Relaxed structures: Sn3Si5

In Sn3Si5, a fraction x of the Sn atoms was replaced by Ge. Every composition used one cell of 8 atoms with 3 of these sites, and the atoms and the lattice relaxed.

SnGe2Si5 (Pm), relaxed in PBE (VASP):
{"group": "Pm", "cell": {"a": 5.669, "b": 4.015, "c": 8.032, "beta": 90.11}, "sites": [["Ge", "1a", 0.7657, 0, 0.7681], ["Ge", "1b", 0.9972, 0.5, 0.2393], ["Si", "1a", 0.4987, 0, 0.0017], ["Si", "1a", 0.7529, 0, 0.233], ["Si", "1b", 0.0087, 0.5, 0.7592], ["Si", "1b", 0.2159, 0.5, 0.5022], ["Si", "1b", 0.264, 0.5, 0.9973], ["Sn", "1a", 0.4969, 0, 0.4992]]}

Ge3Si5 (Pm), relaxed in PBE (VASP):
{"group": "Pm", "cell": {"a": 5.553, "b": 3.939, "c": 7.874, "beta": 90.01}, "sites": [["Ge", "1a", 0.4963, 0, 0.498], ["Ge", "1a", 0.7565, 0, 0.7545], ["Ge", "1b", 0.9968, 0.5, 0.2476], ["Si", "1a", 0.4973, 0, 0.0019], ["Si", "1a", 0.744, 0, 0.2459], ["Si", "1b", 0.0091, 0.5, 0.7521], ["Si", "1b", 0.2444, 0.5, 0.5019], ["Si", "1b", 0.2557, 0.5, 0.998]]}
